SrZnVO4 (I4mm)

This crystal was modelled from SrCaVO4 (I4mm; itself made from Sr2VO4 by substitution) by replacing Ca by Zn.

Structure relaxed by PBE in a DFT program. Relaxed separately: the machine-learned potential PET-OMat-S.

Computing times, on virtual CPUs of a shared Intel Xeon (Granite Rapids) server
Method | k-points | One run
PBE | 11×11×11 | 2.7 min on 2 CPUs
r2SCAN | 11×11×11 | 4.3 min on 2 CPUs
HSE06 | 6×6×6 | 4 min on 12 CPUs
PET-OMat-S | n/a | under 1 s on 1 CPU
One run is the wall time to compute the 7-atom cell from scratch, at fixed geometry with those k-points, plus any analysis of its bands, orbitals and charges, which differs between methods.

A machine-learned potential finds that this structure, once disturbed, distorts and gains at least 123 meV per atom. The density of states is a broadened average over interpolated bands, and can be 20% or more from the value at the Fermi level itself. Bulk SrZnVO4 was computed with parallel spins. At its relaxed geometry under PBE, the lower of two antiparallel starts ends within 15 meV per magnetic atom, so the true order is left open.

The crystal is tetragonal, I4mm (No. 107), with a = 3.742 Å, c = 12.601 Å. Its sites are O 2a (0, 0, 0.1574), 2a (0, 0, 0.8127), 4b (0, 1/2, 0.4988); Zn 2a (0, 0, 0.6631); V 2a (0, 0, 0.0176); Sr 2a (0, 0, 0.3516).

At 0 K, PET-OMat-S finds it unstable, with imaginary vibration at the zone centre (down to 105i cm⁻¹).

Property | Method and value
Formation energy (eV/atom) | PBE gives −2.064
Spin moment per atom (μB) | PBE gives 0.11
Volume per atom (Å³) | PBE gives 12.60, PET-OMat-S gives 13.00
Density of states at E_F (states/eV per atom) | PBE gives 0.50

It has no band gap in PBE, and the states at the Fermi level are mainly V d.